Tetragonal SrCaCr2Bi4 from first principles

SrCaCr2Bi4 was built from SrCaMn2Bi4 (P4mm; itself made from CaMnBi2 by substitution) by replacing Mn by Cr.

GPAW relaxed the cell in PBE, with GPAW's PBE PAW data sets, plane waves to 550 eV, Gaussian smearing of 0.1 eV. That geometry also served for rSCAN (VASP). A copy was also relaxed with the machine-learned potential SevenNet-0 and LDA (VASP).

Computing times, on virtual CPUs of a shared server
Method | k-points | One run
PBE (GPAW) | 8×8×3 | 2.6 min on 8 CPUs
LDA (VASP) | 8×8×3 | not given
rSCAN (VASP) | 8×8×3 | not given
SevenNet-0 | n/a | under 1 s on 1 CPU
One run is the wall time to compute the 8-atom cell from scratch, at fixed geometry with those k-points, plus any analysis of its bands, orbitals and charges, which differs between methods.

The density of states is a broadened average over interpolated bands, and can be 20% or more from the value at the Fermi level itself. In a related crystal, the density of states at E_F still moved on a denser k-mesh. Bulk SrCaCr2Bi4 was computed with parallel spins. At its relaxed geometry under PBE, one antiparallel start ends about 80 meV per magnetic atom lower, so the moment, gap and stability given are not the ground state's.

The crystal is tetragonal (P4mm). Its primitive cell in fractional coordinates:
a, b, c = 4.644, 4.644, 10.923 Å; α, β, γ = 90°, 90°, 90°
Ca 0 0 0.7428
Cr 0 0.5 0.9936
Cr 0.5 0 0.9936
Sr 0.5 0.5 0.2625
Bi 0 0.5 0.5104
Bi 0.5 0 0.5104
Bi 0 0 0.1446
Bi 0.5 0.5 0.8418

Property | Method and value
Formation energy (eV/atom) | PBE gives −0.185, SevenNet-0 gives −0.214
Spin moment per atom (μB) | PBE gives 0.98, rSCAN gives 0.99, LDA gives 0.64
Volume per atom (Å³) | PBE gives 29.45, SevenNet-0 gives 29.25
Bulk modulus (GPa) | SevenNet-0 gives 32
Density of states at E_F (states/eV per atom) | PBE gives 0.55, rSCAN gives 0.40, LDA gives 0.50

It has no band gap in PBE, and the states at the Fermi level are mainly Cr d and Bi p.

At 0 K, SevenNet-0 finds a vibration that is very soft or unstable.